Relaxed structures: IrCu

The crystal structure of IrCu was changed from CuPt type to C2/m or CsCl type. The composition was held, and the atoms and the lattice relaxed within each structure's symmetry.

IrCu (Pm-3m), spin-polarized, unstable to distortion according to a learned potential, relaxed in PBEsol (VASP):
{"group": "Pm-3m", "cell": {"a": 2.941}, "sites": [["Cu", "1a", 0, 0, 0], ["Ir", "1b", 0.5, 0.5, 0.5]]}
